Relaxed structures: Ta4Mo

Films of Ta4Mo were cut with (0001) or (10-11) faces. Each has the bulk's composition, and bare surfaces. Indices refer to the conventional cell of the ordered crystal (R-3m). On the cubic axes of the simpler crystal in which Mo and Ta aren't told apart, (0001) is of the type {111} and (10-11) is of the type {411}. The in-plane lattice was held at the bulk's, and all atoms relaxed.

The (10-11) surface of Ta4Mo (R-3m), 11.5 Å film, relaxed in r2SCAN (VASP):
15
Lattice="4.6231 0 0 -2.3116 4.9225 0 0 0 23.68" pbc="T T F"
Ta 2.312 3.301 6.714
Ta 0 1.199 7.307
Mo 0 3.827 8.005
Ta 2.312 1.617 8.737
Ta 2.312 4.353 9.499
Ta 0 2.243 10.295
Ta 2.312 0.1 11.118
Mo 2.312 2.753 11.84
Ta 0 0.483 12.562
Ta 0 3.263 13.385
Ta 2.312 1.153 14.181
Ta 2.312 3.889 14.943
Mo 0 1.679 15.675
Ta 0 4.307 16.373
Ta 2.312 2.205 16.966

The (10-11) surface of Ta4Mo (R-3m), 11.5 Å film, relaxed in PBEsol (VASP):
15
Lattice="4.5852 0 0 -2.2926 4.8838 0 0 0 23.68" pbc="T T F"
Ta 2.293 3.265 6.741
Ta 0 1.174 7.326
Mo 0 3.795 8.03
Ta 2.293 1.601 8.765
Ta 2.293 4.316 9.517
Ta 0 2.225 10.304
Ta 2.293 0.086 11.12
Mo 2.293 2.731 11.84
Ta 0 0.493 12.56
Ta 0 3.237 13.376
Ta 2.293 1.147 14.163
Ta 2.293 3.861 14.915
Mo 0 1.667 15.65
Ta 0 4.289 16.354
Ta 2.293 2.198 16.939
